Relaxed structures: LaLuO3

In LaLuO3, every Lu atom was replaced by Sc, Ti or Y. Each began in the structure of LaLuO3, and the atoms and the lattice relaxed within its symmetry.

LaTiO3 (P3m1), held on the lattice of LaLuO3, spin-polarized, relaxed in PBE (VASP):
{"group": "P3m1", "cell": {"a": 3.764, "c": 5.996}, "sites": [["La", "1a", 0, 0, 0.1968], ["O", "1a", 0, 0, 0.6975], ["O", "1b", "1/3", "2/3", 0.0194], ["O", "1c", "2/3", "1/3", 0.3855], ["Ti", "1c", "2/3", "1/3", 0.7008]]}
